Relaxed structures: TiMoIr3Co3

The amount of Ru in TiMoIr3Co3 was varied, by putting it in place of one Ir atom (site 1 of 3) in cells of 32 and 16 atoms. In each cell the atoms and the lattice relaxed.

Ru substituting for Ir (site 1 of 3) in TiMoIr3Co3 (Pm), 16.7% Ru, relaxed in PBE:
16
Lattice="-2.6848 0 4.6311 5.3357 4.2584 -0.0196 -5.3357 4.2584 0.0196" pbc="T T T"
Co -4.032 4.258 0.728
Ru -1.321 4.258 0.728
Co 1.308 4.258 0.709
Ir 4.015 4.258 0.707
Ti -2.688 2.138 1.534
Ir 0.032 2.136 1.531
Ti -2.688 6.379 1.534
Ir 0.032 6.381 1.531
Ir -2.672 4.258 3.133
Mo -0.033 4.258 3.127
Ir 2.671 4.258 3.107
Mo -5.357 4.258 3.175
Co -4.008 2.128 3.861
Co -1.366 2.134 3.893
Co -4.008 6.389 3.861
Co -1.366 6.383 3.893
